Relaxed structures: Na2WO4

One point defect at a time was put into Na2WO4: Na vacancy; Na-on-W antisite. The perfect cell has 28 atoms. Its lattice was held, and the atoms relaxed.

Na2WO4 (Fd-3m), relaxed in PBEsol (VASP):
{"group": "Fd-3m", "origin": 2, "cell": {"a": 9.122}, "sites": [["Na", "16c", 0, 0, 0], ["O", "32e", 0.0113, 0.0113, 0.7387], ["W", "8b", 0.125, 0.125, 0.625]]}

A neutral Na vacancy in Na2WO4 (Fd-3m), 28-atom cell, spin-polarized, relaxed in PBEsol (VASP):
{"group": "P2/m", "cell": {"a": 6.451, "b": 6.451, "c": 9.122, "beta": 90.0}, "sites": [["Na", "1b", 0, 0.5, 0], ["Na", "1c", 0, 0, 0.5], ["Na", "1g", 0.5, 0, 0.5], ["Na", "4o", 0.2628, 0.2546, 0.2393], ["O", "2m", 0.0116, 0, 0.755], ["O", "2m", 0.4709, 0, 0.7594], ["O", "2n", 0.0217, 0.5, 0.7352], ["O", "2n", 0.4751, 0.5, 0.7247], ["O", "4o", 0.234, 0.2237, 0.9845], ["O", "4o", 0.246, 0.2714, 0.5041], ["W", "2m", 0.238, 0, 0.8692], ["W", "2n", 0.2451, 0.5, 0.6165]]}
